Relaxed structures: Hf3V2Se8Te2

A uniaxial stress strained Hf3V2Se8Te2 along [1-100]. Positive strain is tensile. The atoms and the rest of the lattice relaxed, so that the only stress is the imposed one.

Hf3V2Se8Te2 (P3m1), -0.75% uniaxial strain along [1-100], spin-polarized, relaxed in PBE+D3(BJ) (VASP):
{"group": "Cm", "cell": {"a": 6.231, "b": 3.633, "c": 30.134, "beta": 90.19}, "sites": [["Hf", "2a", 0.0001, 0, 0.9954], ["Hf", "2a", 0.4998, 0.5, 0.4129], ["Hf", "2a", 0.4999, 0.5, 0.1955], ["Se", "2a", 0.1664, 0.5, 0.4668], ["Se", "2a", 0.1664, 0.5, 0.0482], ["Se", "2a", 0.1667, 0.5, 0.8375], ["Se", "2a", 0.167, 0.5, 0.6543], ["Se", "2a", 0.3332, 0, 0.3587], ["Se", "2a", 0.3334, 0, 0.7422], ["Se", "2a", 0.3334, 0, 0.5588], ["Se", "2a", 0.3336, 0, 0.1427], ["Te", "2a", 0.1668, 0.5, 0.2604], ["Te", "2a", 0.3331, 0, 0.9305], ["V", "2a", 0.0002, 0, 0.7899], ["V", "2a", 0.5, 0.5, 0.6063]]}

Hf3V2Se8Te2 (P3m1), +0.75% uniaxial strain along [1-100], spin-polarized, relaxed in PBE+D3(BJ) (VASP):
{"group": "Cm", "cell": {"a": 6.325, "b": 3.617, "c": 30.051, "beta": 90.18}, "sites": [["Hf", "2a", 0.0001, 0, 0.9951], ["Hf", "2a", 0.4998, 0.5, 0.413], ["Hf", "2a", 0.4999, 0.5, 0.1955], ["Se", "2a", 0.1666, 0.5, 0.3589], ["Se", "2a", 0.1667, 0.5, 0.7423], ["Se", "2a", 0.1668, 0.5, 0.5592], ["Se", "2a", 0.1669, 0.5, 0.1429], ["Se", "2a", 0.333, 0, 0.0478], ["Se", "2a", 0.3331, 0, 0.4669], ["Se", "2a", 0.3334, 0, 0.8372], ["Se", "2a", 0.3337, 0, 0.6543], ["Te", "2a", 0.1665, 0.5, 0.9303], ["Te", "2a", 0.3334, 0, 0.2602], ["V", "2a", 0.0001, 0, 0.7899], ["V", "2a", 0.4999, 0.5, 0.6065]]}

Hf3V2Se8Te2 (P3m1), +1.5% uniaxial strain along [1-100], spin-polarized, relaxed in PBE+D3(BJ) (VASP):
{"group": "Cm", "cell": {"a": 6.372, "b": 3.61, "c": 30.012, "beta": 90.35}, "sites": [["Hf", "2a", 0.0002, 0, 0.995], ["Hf", "2a", 0.4997, 0.5, 0.1955], ["Hf", "2a", 0.4997, 0.5, 0.4131], ["Se", "2a", 0.1665, 0.5, 0.3591], ["Se", "2a", 0.1668, 0.5, 0.7423], ["Se", "2a", 0.167, 0.5, 0.5594], ["Se", "2a", 0.1671, 0.5, 0.1429], ["Se", "2a", 0.3327, 0, 0.0476], ["Se", "2a", 0.3328, 0, 0.4669], ["Se", "2a", 0.3335, 0, 0.8371], ["Se", "2a", 0.3341, 0, 0.6543], ["Te", "2a", 0.1664, 0.5, 0.9302], ["Te", "2a", 0.3334, 0, 0.2602], ["V", "2a", 0.0002, 0, 0.7898], ["V", "2a", 0.4999, 0.5, 0.6065]]}

Hf3V2Se8Te2 (P3m1), +1.5% uniaxial strain along [1-100], other dimensions held, spin-polarized, relaxed in PBE+D3(BJ) (VASP):
{"group": "Cm", "cell": {"a": 6.372, "b": 3.625, "c": 30.092, "beta": 90.0}, "sites": [["Hf", "2a", 0.4995, 0.5, 0.4132], ["Hf", "2a", 0.4996, 0.5, 0.9948], ["Hf", "2a", 0.4998, 0.5, 0.1954], ["Se", "2a", 0.1673, 0.5, 0.3594], ["Se", "2a", 0.1678, 0.5, 0.5598], ["Se", "2a", 0.1683, 0.5, 0.1431], ["Se", "2a", 0.1686, 0.5, 0.7425], ["Se", "2a", 0.3312, 0, 0.0472], ["Se", "2a", 0.3315, 0, 0.4667], ["Se", "2a", 0.3329, 0, 0.6543], ["Se", "2a", 0.3334, 0, 0.8369], ["Te", "2a", 0.1671, 0.5, 0.9303], ["Te", "2a", 0.3323, 0, 0.2599], ["V", "2a", 0.0007, 0, 0.7898], ["V", "2a", 0.5, 0.5, 0.6067]]}
